Relaxed structures: Mg2HfIn

In Mg2HfIn, a fraction x of the Hf atoms was replaced by Zr. Every composition used one cell of 12 atoms with 3 of these sites, and the atoms and the lattice relaxed.

Mg2HfIn (C2/m), relaxed in r2SCAN (our DFT code):
{"group": "C2/m", "cell": {"a": 6.116, "b": 6.112, "c": 4.497, "beta": 90.04}, "sites": [["Hf", "2a", 0, 0, 0], ["In", "2b", 0, 0.5, 0], ["Mg", "4f", 0.25, 0.25, 0.5]]}

Mg2HfIn (C2/m), relaxed in PBEsol (our DFT code):
{"group": "C2/m", "cell": {"a": 6.072, "b": 6.068, "c": 4.48, "beta": 90.04}, "sites": [["Hf", "2a", 0, 0, 0], ["In", "2b", 0, 0.5, 0], ["Mg", "4f", 0.25, 0.25, 0.5]]}

Mg2HfIn (C2/m), relaxed in OFR2 (VASP):
{"group": "C2/m", "cell": {"a": 6.064, "b": 6.061, "c": 4.461, "beta": 90.04}, "sites": [["Hf", "2a", 0, 0, 0], ["In", "2b", 0, 0.5, 0], ["Mg", "4f", 0.25, 0.25, 0.5]]}

Mg2HfIn (C2/m), relaxed in HSE06 (our DFT code):
{"group": "C2/m", "cell": {"a": 6.118, "b": 6.116, "c": 4.518, "beta": 90.03}, "sites": [["Hf", "2a", 0, 0, 0], ["In", "2b", 0, 0.5, 0], ["Mg", "4f", 0.25, 0.25, 0.5]]}

Mg2HfIn (C2/m), relaxed in HSE12s (our DFT code):
{"group": "C2/m", "cell": {"a": 6.124, "b": 6.121, "c": 4.525, "beta": 90.04}, "sites": [["Hf", "2a", 0, 0, 0], ["In", "2b", 0, 0.5, 0], ["Mg", "4f", 0.25, 0.25, 0.5]]}

Mg6Hf2ZrIn3 (C2/m), relaxed in PBEsol (our DFT code):
{"group": "C2/m", "cell": {"a": 10.843, "b": 6.078, "c": 7.554, "beta": 92.28}, "sites": [["Hf", "4i", 0.1664, 0.5, 0.3326], ["In", "2b", 0, 0.5, 0], ["In", "4i", 0.1671, 0, 0.3345], ["Mg", "4e", 0.25, 0.25, 0], ["Mg", "8j", 0.0835, 0.25, 0.6663], ["Zr", "2a", 0, 0, 0]]}

Mg6Hf2ZrIn3 (C2/m), relaxed in OFR2 (VASP):
{"group": "C2/m", "cell": {"a": 10.813, "b": 6.076, "c": 7.542, "beta": 92.1}, "sites": [["Hf", "4i", 0.1664, 0.5, 0.3326], ["In", "2b", 0, 0.5, 0], ["In", "4i", 0.1674, 0, 0.3347], ["Mg", "4e", 0.25, 0.25, 0], ["Mg", "8j", 0.0835, 0.25, 0.6664], ["Zr", "2a", 0, 0, 0]]}

Mg6Hf2ZrIn3 (C2/m), relaxed in HSE06 (our DFT code):
{"group": "C2/m", "cell": {"a": 10.928, "b": 6.124, "c": 7.613, "beta": 92.33}, "sites": [["Hf", "4i", 0.1665, 0.5, 0.333], ["In", "2b", 0, 0.5, 0], ["In", "4i", 0.167, 0, 0.3342], ["Mg", "4e", 0.25, 0.25, 0], ["Mg", "8j", 0.0834, 0.2498, 0.6666], ["Zr", "2a", 0, 0, 0]]}

Mg6Hf2ZrIn3 (C2/m), relaxed in HSE12s (our DFT code):
{"group": "C2/m", "cell": {"a": 10.941, "b": 6.128, "c": 7.62, "beta": 92.36}, "sites": [["Hf", "4i", 0.1665, 0.5, 0.333], ["In", "2b", 0, 0.5, 0], ["In", "4i", 0.167, 0, 0.3342], ["Mg", "4e", 0.25, 0.25, 0], ["Mg", "8j", 0.0834, 0.2498, 0.6666], ["Zr", "2a", 0, 0, 0]]}

Mg6HfZr2In3 (C2/m), relaxed in PBEsol (our DFT code):
{"group": "C2/m", "cell": {"a": 10.861, "b": 6.088, "c": 7.566, "beta": 92.29}, "sites": [["Hf", "2c", 0, 0, 0.5], ["In", "2d", 0, 0.5, 0.5], ["In", "4i", 0.1663, 0, 0.8322], ["Mg", "4f", 0.25, 0.25, 0.5], ["Mg", "8j", 0.0832, 0.25, 0.167], ["Zr", "4i", 0.1669, 0.5, 0.8339]]}

Mg6HfZr2In3 (C2/m), relaxed in HSE06 (our DFT code):
{"group": "C2/m", "cell": {"a": 10.942, "b": 6.132, "c": 7.622, "beta": 92.33}, "sites": [["Hf", "2c", 0, 0, 0.5], ["In", "2d", 0, 0.5, 0.5], ["In", "4i", 0.1664, 0, 0.8325], ["Mg", "4f", 0.25, 0.25, 0.5], ["Mg", "8j", 0.0833, 0.2502, 0.1667], ["Zr", "4i", 0.1669, 0.5, 0.8335]]}

Mg2ZrIn (C2/m), relaxed in r2SCAN (our DFT code):
{"group": "C2/m", "cell": {"a": 6.154, "b": 6.153, "c": 4.524, "beta": 90.04}, "sites": [["In", "2b", 0, 0.5, 0], ["Mg", "4f", 0.25, 0.25, 0.5], ["Zr", "2a", 0, 0, 0]]}

Mg2ZrIn (C2/m), relaxed in PBEsol (our DFT code):
{"group": "C2/m", "cell": {"a": 6.1, "b": 6.098, "c": 4.502, "beta": 90.05}, "sites": [["In", "2b", 0, 0.5, 0], ["Mg", "4f", 0.25, 0.25, 0.5], ["Zr", "2a", 0, 0, 0]]}

Mg2ZrIn (C2/m), relaxed in HSE06 (our DFT code):
{"group": "C2/m", "cell": {"a": 6.14, "b": 6.139, "c": 4.537, "beta": 90.04}, "sites": [["In", "2b", 0, 0.5, 0], ["Mg", "4f", 0.25, 0.25, 0.5], ["Zr", "2a", 0, 0, 0]]}

Mg2ZrIn (C2/m), relaxed in HSE12s (our DFT code):
{"group": "C2/m", "cell": {"a": 6.143, "b": 6.142, "c": 4.542, "beta": 90.04}, "sites": [["In", "2b", 0, 0.5, 0], ["Mg", "4f", 0.25, 0.25, 0.5], ["Zr", "2a", 0, 0, 0]]}
